Relaxed structures: Hf2VSe3Te3

Sheets with different numbers of (001) layers were taken from layered Hf2VSe3Te3, stacked as in the bulk. Indices refer to the conventional cell of the ordered crystal (Cm). Each sheet stands free in vacuum, and its atoms and in-plane lattice relaxed.

Hf2VSe3Te3 (Cm), spin-polarized, relaxed in rVV10:
{"group": "Cm", "cell": {"a": 19.779, "b": 3.794, "c": 6.531, "beta": 91.09}, "sites": [["Hf", "2a", 0.0103, 0, 0.9969], ["Hf", "2a", 0.3265, 0, 0.0176], ["Se", "2a", 0.0577, 0.5, 0.7552], ["Se", "2a", 0.1197, 0, 0.2336], ["Se", "2a", 0.2724, 0.5, 0.2472], ["Te", "2a", 0.2141, 0, 0.7305], ["Te", "2a", 0.3869, 0.5, 0.7336], ["Te", "2a", 0.4478, 0, 0.2784], ["V", "2a", 0.1646, 0.5, 0.0069]]}

A sheet of Hf2VSe3Te3 (Cm), 1 layer, spin-polarized, relaxed in r2SCAN+D3(BJ):
9
Lattice="9.909 -0.0128 0 -0.7082 3.6916 0 0 0 16.5783" pbc="T T F"
Te 8.497 1.63 6.466
Se 2.266 0.435 6.819
Se 4.853 2.845 6.768
Hf 6.26 1.201 8.23
Hf 0.173 0.033 8.291
V 2.801 2.451 8.276
Se 0.737 2.055 9.846
Te 4.13 0.792 10.082
Te 7.085 3.273 10.086

A sheet of Hf2VSe3Te3 (Cm), 1 layer, spin-polarized, relaxed in rVV10:
9
Lattice="10.0027 -0.0066 0 -0.7125 3.7143 0 0 0 16.5783" pbc="T T F"
Te 8.572 1.644 6.43
Se 4.885 2.863 6.745
Se 2.302 0.442 6.79
Hf 6.321 1.213 8.233
Hf 0.179 0.034 8.284
V 2.823 2.467 8.286
Se 0.755 2.07 9.873
Te 4.157 0.797 10.107
Te 7.168 3.3 10.116

A sheet of Hf2VSe3Te3 (Cm), 2 layers, spin-polarized, relaxed in r2SCAN+D3(BJ):
18
Lattice="9.9081 -0.0093 0 -0.7068 3.6845 0 0 0 23.1078" pbc="T T F"
Te 8.501 1.631 6.407
Se 4.815 2.834 6.68
Se 2.242 0.43 6.774
Hf 6.24 1.197 8.131
V 2.785 2.444 8.233
Hf 0.158 0.03 8.258
Se 0.729 2.05 9.816
Te 4.132 0.793 10.017
Te 7.04 3.261 9.989
Te 8.654 1.66 13.093
Se 4.991 2.868 13.336
Se 2.384 0.457 13.4
Hf 6.395 1.227 14.81
V 2.937 2.474 14.842
Hf 0.313 0.06 14.914
Se 0.896 2.082 16.459
Te 4.267 0.819 16.655
Te 7.209 3.293 16.68

A sheet of Hf2VSe3Te3 (Cm), 2 layers, spin-polarized, relaxed in rVV10:
18
Lattice="10.0157 -0.0039 0 -0.7124 3.7137 0 0 0 23.1078" pbc="T T F"
Te 8.6 1.65 6.389
Se 4.852 2.856 6.671
Se 2.291 0.439 6.768
Hf 6.314 1.211 8.137
Hf 0.173 0.033 8.269
V 2.814 2.465 8.273
Se 0.754 2.07 9.865
Te 7.135 3.294 10.022
Te 4.177 0.801 10.062
Te 8.74 1.677 13.053
Se 5.026 2.889 13.292
Se 2.412 0.463 13.35
Hf 6.456 1.238 14.799
V 2.957 2.492 14.822
Hf 0.312 0.06 14.902
Se 0.917 2.101 16.471
Te 4.291 0.823 16.655
Te 7.294 3.324 16.694
